NiFe5Pt2 (Cmmm)

This crystal was built from RuFe5Pt2 (Cmmm; itself made from Fe3Pt by substitution) by replacing Ru by Ni.

We optimised the atoms and lattice with plane-wave PBE in VASP, keeping the symmetry. For comparison we relaxed it with the machine-learned potential MACE-MPA-0.

Computing times, on virtual CPUs of a shared server
Method | k-points | Work | Runs | Total CPU time
PBE (VASP) | 7×7×10 | 4 cells of 8 atoms, relaxed | 29 | 7 h
MACE-MPA-0 | n/a | 4 cells of 8 atoms, relaxed, some with phonons and elastic constants | 118 | 1.6 min
This crystal was computed as one of a series. A total includes any relaxation, mostly from another method's geometry, and further runs for band edges, spin states, other properties or references, whose cells and meshes can differ.

The density of states is a broadened average over interpolated bands, and can be 20% or more from the value at the Fermi level itself. Bulk NiFe5Pt2 was computed with parallel spins. At its relaxed geometry under PBE, one antiparallel start ends about 195 meV per magnetic atom higher, and no other order was tried.

The crystal is orthorhombic (Cmmm). Its primitive cell in POSCAR format:
NiFe5Pt2
1.0
3.7735 3.668 0
-3.7735 3.668 0
0 0 3.7228
Fe Ni Pt
5 1 2
Direct
0.5 0 0
0.2425 0.7575 0.5
0.5 0.5 0
0 0.5 0
0.7575 0.2425 0.5
0 0 0
0.2515 0.2515 0.5
0.7485 0.7485 0.5

Property | PBE | MACE-MPA-0
Formation energy (eV/atom) | −0.117 | −0.110
Spin moment per atom (μB) | 1.88 | n/a
Volume per atom (Å³) | 12.88 | 12.97
Bulk modulus (GPa) | n/a | 179
Density of states at E_F (states/eV per atom) | 0.88 | n/a

It has no band gap in PBE, and the states at the Fermi level are mainly Fe d.

At 0 K, MACE-MPA-0 finds no imaginary vibration in a supercell of 64 atoms.